Relaxed structures: Si2CGe

In Si2CGe, one C atom in 9 was replaced by B or N. All runs used one cell of 36 atoms, in which the atoms and the lattice relaxed.

Si2CGe (P3m1), relaxed in PBEsol (VASP):
{"group": "P3m1", "cell": {"a": 3.421, "c": 5.923}, "sites": [["C", "1b", "1/3", "2/3", 0.0006], ["Ge", "1a", 0, 0, 0.5127], ["Si", "1a", 0, 0, 0.9137], ["Si", "1b", "1/3", "2/3", 0.3229]]}

B substituting for C in Si2CGe (P3m1), 1 in 9, relaxed in PBEsol (VASP):
{"group": "R3m", "cell": {"a": 10.28, "c": 17.847}, "sites": [["B", "3a", 0, 0, 0.1103], ["C", "3a", 0, 0, 0.4448], ["C", "3a", 0, 0, 0.7787], ["C", "18c", 0.0033, 0.3349, 0.4445], ["Ge", "9b", 0.221, 0.4419, 0.6152], ["Ge", "9b", 0.2218, 0.4435, 0.9499], ["Ge", "9b", 0.2219, 0.4438, 0.2814], ["Si", "3a", 0, 0, 0.2216], ["Si", "3a", 0, 0, 0.5521], ["Si", "3a", 0, 0, 0.8867], ["Si", "9b", 0.2198, 0.4396, 0.7487], ["Si", "9b", 0.2216, 0.4432, 0.0824], ["Si", "9b", 0.2219, 0.4437, 0.4157], ["Si", "18c", 0, 0.3342, 0.5515]]}

N substituting for C in Si2CGe (P3m1), 1 in 9, relaxed in PBEsol (VASP):
{"group": "R3m", "cell": {"a": 10.313, "c": 17.682}, "sites": [["C", "3a", 0, 0, 0.1107], ["C", "3a", 0, 0, 0.4461], ["C", "18c", 0.0035, 0.3348, 0.1115], ["Ge", "9b", 0.2176, 0.1088, 0.9464], ["Ge", "9b", 0.2218, 0.4437, 0.2839], ["Ge", "9b", 0.2222, 0.4444, 0.9481], ["N", "3a", 0, 0, 0.7756], ["Si", "3a", 0, 0, 0.2185], ["Si", "3a", 0, 0, 0.5546], ["Si", "3a", 0, 0, 0.8788], ["Si", "9b", 0.2175, 0.4351, 0.4174], ["Si", "9b", 0.2211, 0.1106, 0.0816], ["Si", "9b", 0.2221, 0.4442, 0.0825], ["Si", "18c", 0.0017, 0.3345, 0.2194]]}
